TlAlPSb (Pmm2)

TlAlPSb was built from InAlPAs (Pmm2; itself made from InAs by substitution) by replacing In by Tl, then replacing As by Sb.

Structure relaxed by r2SCAN in the program VASP. Also run on that structure: the hybrid HSE06 (VASP). Relaxed separately: PBEsol (VASP) and the machine-learned potential PET-OMat-S+D3(BJ).

Computing times, on virtual CPUs of a shared Intel Xeon server
Method | k-points | One run
r2SCAN (VASP) | 6×6×2 | not given
r2SCAN (GPAW) | 6×6×2 | 3 min on 4 CPUs
PBEsol (VASP) | 6×6×2 | not given
MS2 (GPAW) | 6×6×2 | 5.8 min on 2 CPUs
MS1 (VASP) | 6×6×2 | not given
HSEsol (VASP) | 3×3×1 | not given
HSE06 (VASP) | 3×3×1 | not given
PET-OMat-S+D3(BJ) | n/a | under 1 s on 1 CPU
One run is the wall time to compute the 8-atom cell from scratch, at fixed geometry with those k-points, plus any analysis of its bands, orbitals and charges, which differs between methods.

Spin-orbit coupling is left out of the properties listed below, though the crystal holds Sb and Tl. The formation energy's elemental references include orthorhombic P.

The crystal is orthorhombic (Pmm2). Its primitive cell in POSCAR format:
TlAlPSb
1.0
4.3378 0 0
0 4.2809 0
0 0 12.2121
Al P Sb Tl
2 2 2 2
Direct
0.5 0 0.1413
0 0.5 0.8854
0.5 0.5 0.2389
0 0 0.4872
0 0 0.0146
0.5 0.5 0.7604
0 0.5 0.3634
0.5 0 0.6088

Property | Method and value
Band gap (eV) | r2SCAN gives 0.00, HSE06 gives 0.30, PBEsol gives 0.00
Formation energy (eV/atom) | r2SCAN gives −0.076, PBEsol gives 0.030, PET-OMat-S+D3(BJ) gives 0.059
Volume per atom (Å³) | r2SCAN gives 28.35, PBEsol gives 28.05, PET-OMat-S+D3(BJ) gives 28.13
Bulk modulus (GPa) | PET-OMat-S+D3(BJ) gives 53

It has no band gap in r2SCAN.

At 0 K, PET-OMat-S+D3(BJ) finds no imaginary vibration in a supercell of 32 atoms.